Monoclinic AlAg2Cu5 from first principles

AlAg2Cu5 was derived from RhNi2Cu5 (C2/m) by replacing Rh by Al, then replacing Ni by Ag.

Method
The geometry is from PBEsol (VASP, 500 eV cutoff) under symmetry constraints. Values from the machine-learned potential PET-OMat-S follow a separate relaxation.

Computing times, on virtual CPUs of a shared Intel Xeon server
Method | k-points | One run
PBEsol (VASP) | 11×11×6 | 2.2 min on 6 CPUs
r2SCAN (VASP) | 11×11×6 | 7.2 min on 8 CPUs
PET-OMat-S | n/a | under 1 s on 1 CPU
One run is the wall time to compute the 8-atom cell from scratch, at fixed geometry with those k-points, plus any analysis of its bands, orbitals and charges, which differs between methods.

The density of states is a broadened average over interpolated bands, and can be 20% or more from the value at the Fermi level itself.

Structure
The crystal is monoclinic (C2/m). Its primitive cell in POSCAR format:
AlAg2Cu5
1.0
4.1612 -1.8914 -0.0116
4.1612 1.8914 -0.0116
-3.2957 0 6.6613
Ag Cu Al
2 5 1
Direct
0.5006 0.5006 0.7472
0.4994 0.4994 0.2528
0 0 0.5
0.2486 0.2486 0.8718
0.7514 0.7514 0.1282
0.2485 0.2485 0.3763
0.7515 0.7515 0.6237
0 0 0

Stability
At 0 K, PET-OMat-S finds no imaginary vibration in a supercell of 64 atoms.

Properties
Formation energy (eV/atom): PBEsol gives −0.012, PET-OMat-S gives −0.004
Volume per atom (Å³): PBEsol gives 13.09, PET-OMat-S gives 13.66
Bulk modulus (GPa): PET-OMat-S gives 120
Density of states at E_F (states/eV per atom): PBEsol gives 0.31

It has no band gap in PBEsol.